Ca3Y2LuRh6 (Cmmm)

This crystal was built from CaYRh2 (P4/mmm) by replacing 33.3% of the Y by Lu in an ordered pattern.

The DFT code relaxed the cell in r2SCAN, with the DFT code's soft PAW datasets, plane waves to 500 eV, Gaussian smearing of 0.1 eV. A copy was also relaxed with the hybrid HSE06, PBEsol and the machine-learned potential PET-OMAD-S.

Computing times, on virtual CPUs of a shared AMD EPYC server
Method | k-points | One run
r2SCAN | 6×4×6 | 1.7 min on 1 CPU
PBEsol | 6×4×6 | 73 s on 1 CPU
r2SCAN+D3(BJ)-ATM | 6×4×6 | 68 s on 1 CPU
HSE06 | 6×4×6 | 69 s on 8 CPUs
PET-OMAD-S | n/a | under 1 s on 1 CPU
One run is the wall time to compute the 12-atom cell from scratch, at fixed geometry with those k-points, plus any analysis of its bands, orbitals and charges, which differs between methods.

HSE06 tends to make a metal's bands too wide and its moments too large, so a GGA is often nearer to measurement. The density of states is a broadened average over interpolated bands, and can be 20% or more from the value at the Fermi level itself.

The crystal is orthorhombic, Cmmm (No. 65), with a = 4.797 Å, b = 14.400 Å, c = 6.810 Å. Its sites are Ca 2a (0, 0, 0), 4i (0, 0.3333, 0); Lu 2d (0, 0, 1/2); Y 4j (0, 0.3341, 1/2); Rh 4l (0, 1/2, 0.268), 8n (0, 0.1649, 0.267).

At 0 K, r2SCAN finds no imaginary vibration at the zone centre.

Formation energy (eV/atom): r2SCAN gives −0.662, HSE06 gives −0.780, PBEsol gives −0.574, PET-OMAD-S gives −0.573
Volume per atom (Å³): r2SCAN gives 19.60, HSE06 gives 19.70, PBEsol gives 19.06, PET-OMAD-S gives 19.09
Bulk modulus (GPa): PBEsol gives 94, PET-OMAD-S gives 86
Density of states within 0.4 eV of E_F (states/eV per atom): r2SCAN gives 0.38, HSE06 gives 0.28, PBEsol gives 0.39
Shear modulus (GPa): PBEsol gives 40, PET-OMAD-S gives 35
Debye temperature from elasticity (K): PBEsol gives 282, PET-OMAD-S gives 262

It has no band gap in r2SCAN. It has none in HSE06 either.